Relaxed structures: InAlN2

Films of InAlN2 with (11-20) faces were cut to different thicknesses. Each has the bulk's composition, and bare surfaces. Indices refer to the conventional cell of the ordered crystal (P3m1). The in-plane lattice was held at the bulk's, and all atoms relaxed.

The (11-20) surface of InAlN2 (P3m1), 5.0 Å film, relaxed in PBE (Quantum ESPRESSO):
12
Lattice="5.4945 0 0 0 5.7756 0 0 0 16.3364" pbc="T T F"
N 3.623 4.879 6.361
In 2.664 3.035 6.509
N 0.593 2.904 6.634
Al 5.363 4.58 6.788
In 2.78 0.009 8.168
Al 0.016 1.896 8.168
N 3.598 1.963 8.168
N 0.548 5.767 8.168
Al 5.363 4.58 9.549
N 0.593 2.904 9.702
In 2.664 3.035 9.828
N 3.623 4.879 9.975

The (11-20) surface of InAlN2 (P3m1), 6.7 Å film, relaxed in PBE (Quantum ESPRESSO):
16
Lattice="5.4945 0 0 0 5.7756 0 0 0 18.0046" pbc="T T F"
N 3.637 4.866 6.328
In 2.675 3.033 6.522
N 0.617 2.936 6.722
Al 5.345 4.584 6.88
In 2.737 0.003 8.056
N 3.585 1.948 8.139
Al 5.487 1.886 8.138
N 0.532 5.773 8.179
N 0.532 2.885 9.825
In 2.737 2.89 9.949
N 3.585 4.836 9.865
Al 5.487 4.774 9.866
Al 5.345 1.696 11.125
N 0.617 0.048 11.282
In 2.675 0.145 11.482
N 3.637 1.978 11.676

The (11-20) surface of InAlN2 (P3m1), 8.3 Å film, relaxed in PBE (Quantum ESPRESSO):
20
Lattice="5.4945 0 0 0 5.7756 0 0 0 19.6728" pbc="T T F"
N 3.652 4.872 6.31
In 2.68 3.041 6.48
N 0.63 2.941 6.751
Al 5.348 4.583 6.898
In 2.74 5.774 8.045
N 3.586 1.94 8.087
N 0.532 0.001 8.222
Al 5.485 1.899 8.188
N 0.498 2.86 9.836
In 2.713 2.871 9.836
N 3.558 4.838 9.836
Al 5.462 4.785 9.836
N 0.532 0.001 11.451
Al 5.485 1.899 11.484
N 3.586 1.94 11.585
In 2.74 5.774 11.628
Al 5.348 4.583 12.775
N 0.63 2.941 12.921
In 2.68 3.041 13.193
N 3.652 4.872 13.362

The (11-20) surface of InAlN2 (P3m1), 10.0 Å film, relaxed in PBE (Quantum ESPRESSO):
24
Lattice="5.4945 0 0 0 5.7756 0 0 0 21.3409" pbc="T T F"
N 3.668 4.873 6.295
In 2.693 3.044 6.475
N 0.649 2.951 6.792
Al 5.352 4.588 6.921
In 2.732 0.004 8.012
N 3.593 1.939 8.077
N 0.533 0.005 8.243
Al 5.488 1.898 8.209
In 2.711 2.866 9.822
N 3.554 4.824 9.786
N 0.5 2.87 9.878
Al 5.45 4.79 9.881
Al 5.45 1.902 11.46
N 0.5 5.758 11.463
In 2.711 5.754 11.518
N 3.554 1.936 11.555
N 0.533 2.893 13.098
Al 5.488 4.785 13.132
In 2.732 2.892 13.329
N 3.593 4.827 13.264
Al 5.352 1.701 14.42
N 0.649 0.064 14.549
In 2.693 0.157 14.866
N 3.668 1.985 15.046
